Relaxed structures: TiPt3

Films of TiPt3 with (311) faces were cut to different thicknesses. Each has the bulk's composition, and bare surfaces. The in-plane lattice was held at the bulk's, and all atoms relaxed.

The (311) surface of TiPt3 (Pm-3m), 3.5 Å film, relaxed in r2SCAN:
12
Lattice="5.5449 0 0 -2.7724 9.1951 0 0 0 15.3507" pbc="T T F"
Pt 1.355 2.219 6.508
Pt 4.19 2.219 6.508
Pt 2.772 6.63 6.655
Ti 0 6.733 6.865
Pt 0 4.18 7.675
Ti 2.772 4.18 7.675
Pt -1.386 8.777 7.675
Pt 1.386 8.777 7.675
Ti 0 1.626 8.486
Pt 2.772 1.729 8.695
Pt -1.355 6.14 8.843
Pt 1.355 6.14 8.843

The (311) surface of TiPt3 (Pm-3m), 3.5 Å film, relaxed in PBEsol:
12
Lattice="5.5147 0 0 -2.7573 9.1451 0 0 0 15.3507" pbc="T T F"
Pt 1.349 2.191 6.536
Pt 4.166 2.191 6.536
Pt 2.757 6.609 6.644
Ti 0 6.697 6.83
Pt 0 4.157 7.675
Ti 2.757 4.157 7.675
Pt -1.379 8.729 7.675
Pt 1.379 8.729 7.675
Ti 0 1.616 8.521
Pt 2.757 1.705 8.707
Pt -1.349 6.123 8.815
Pt 1.349 6.123 8.815

The (311) surface of TiPt3 (Pm-3m), 4.7 Å film, relaxed in r2SCAN:
16
Lattice="5.5449 0 0 -2.7724 9.1951 0 0 0 16.5261" pbc="T T F"
Pt 1.358 2.231 6.711
Pt 4.187 2.231 6.711
Pt 2.772 6.524 6.699
Ti 0 6.753 6.803
Pt 0 4.446 7.413
Pt -1.352 8.793 7.468
Pt 1.352 8.793 7.468
Ti 2.772 4.132 7.688
Ti 0 1.719 8.838
Pt 2.772 1.405 9.113
Pt -1.352 6.254 9.058
Pt 1.352 6.254 9.058
Ti 0 8.294 9.723
Pt 1.414 3.621 9.815
Pt 4.131 3.621 9.815
Pt 2.772 8.523 9.827

The (311) surface of TiPt3 (Pm-3m), 4.7 Å film, relaxed in PBEsol:
16
Lattice="5.5147 0 0 -2.7573 9.1451 0 0 0 16.5261" pbc="T T F"
Pt 1.352 2.213 6.727
Pt 4.163 2.213 6.727
Pt 2.757 6.527 6.711
Ti 0 6.707 6.796
Pt 0 4.405 7.438
Pt -1.343 8.75 7.484
Pt 1.343 8.75 7.484
Ti 2.757 4.131 7.677
Ti 0 1.688 8.849
Pt -1.343 6.214 9.042
Pt 1.343 6.214 9.042
Pt 2.757 1.414 9.088
Ti 0 8.258 9.73
Pt 1.406 3.607 9.8
Pt 4.109 3.607 9.8
Pt 2.757 8.437 9.816

The (311) surface of TiPt3 (Pm-3m), 5.9 Å film, relaxed in r2SCAN:
20
Lattice="5.5449 0 0 -2.7724 9.1951 0 0 0 17.7015" pbc="T T F"
Pt 2.772 6.655 6.573
Ti 0 6.857 6.598
Pt 1.335 2.298 6.7
Pt 4.209 2.298 6.7
Pt 0 4.548 7.205
Pt -1.388 8.821 7.628
Pt 1.388 8.821 7.628
Ti 2.772 4.181 7.768
Ti 0 1.672 8.851
Pt 2.772 1.672 8.851
Pt -1.386 6.269 8.851
Pt 1.386 6.269 8.851
Ti 0 8.358 9.934
Pt 1.384 3.718 10.073
Pt 4.161 3.718 10.073
Pt 2.772 7.991 10.497
Pt 1.335 1.046 11.001
Pt 4.209 1.046 11.001
Ti 2.772 5.682 11.104
Pt 0 5.884 11.129

The (311) surface of TiPt3 (Pm-3m), 5.9 Å film, relaxed in PBEsol:
20
Lattice="5.5147 0 0 -2.7573 9.1451 0 0 0 17.7015" pbc="T T F"
Pt 2.757 6.622 6.589
Ti 0 6.797 6.614
Pt 1.33 2.253 6.705
Pt 4.185 2.253 6.705
Pt 0 4.483 7.266
Pt -1.379 8.762 7.647
Pt 1.379 8.762 7.647
Ti 2.757 4.153 7.754
Ti 0 1.663 8.851
Pt 2.757 1.663 8.851
Pt -1.379 6.235 8.851
Pt 1.379 6.235 8.851
Ti 0 8.317 9.947
Pt 1.379 3.709 10.055
Pt 4.136 3.709 10.055
Pt 2.757 7.987 10.436
Pt 1.33 1.073 10.997
Pt 4.185 1.073 10.997
Ti 2.757 5.674 11.087
Pt 0 5.849 11.112

The (311) surface of TiPt3 (Pm-3m), 7.1 Å film, relaxed in r2SCAN:
24
Lattice="5.5449 0 0 -2.7724 9.1951 0 0 0 18.8769" pbc="T T F"
Pt 2.772 6.59 6.579
Pt 1.339 2.233 6.745
Pt 4.206 2.233 6.745
Ti 0 6.733 6.671
Pt 0 4.44 7.443
Ti 2.772 4.244 7.537
Pt -1.357 8.772 7.556
Pt 1.357 8.772 7.556
Pt 2.772 1.546 8.924
Ti 0 1.66 8.934
Pt -1.386 6.298 8.952
Pt 1.386 6.298 8.952
Pt 1.386 3.733 9.925
Pt 4.159 3.733 9.925
Ti 0 8.371 9.943
Pt 2.772 8.485 9.952
Pt 1.357 1.259 11.321
Pt 4.188 1.259 11.321
Ti 2.772 5.787 11.34
Pt 0 5.591 11.434
Pt -1.339 7.798 12.132
Pt 1.339 7.798 12.132
Ti 0 3.298 12.206
Pt 2.772 3.441 12.298

The (311) surface of TiPt3 (Pm-3m), 7.1 Å film, relaxed in PBEsol:
24
Lattice="5.5147 0 0 -2.7573 9.1451 0 0 0 18.8769" pbc="T T F"
Pt 2.757 6.578 6.608
Pt 1.333 2.212 6.748
Pt 4.181 2.212 6.748
Ti 0 6.7 6.685
Pt 0 4.399 7.473
Ti 2.757 4.213 7.556
Pt -1.352 8.735 7.578
Pt 1.352 8.735 7.578
Ti 0 1.647 8.924
Pt 2.757 1.556 8.924
Pt -1.376 6.26 8.946
Pt 1.376 6.26 8.946
Pt 1.376 3.716 9.931
Pt 4.139 3.716 9.931
Ti 0 8.33 9.953
Pt 2.757 8.42 9.953
Pt 1.352 1.242 11.299
Pt 4.163 1.242 11.299
Ti 2.757 5.763 11.321
Pt 0 5.578 11.404
Pt -1.333 7.764 12.129
Pt 1.333 7.764 12.129
Ti 0 3.276 12.192
Pt 2.757 3.399 12.269
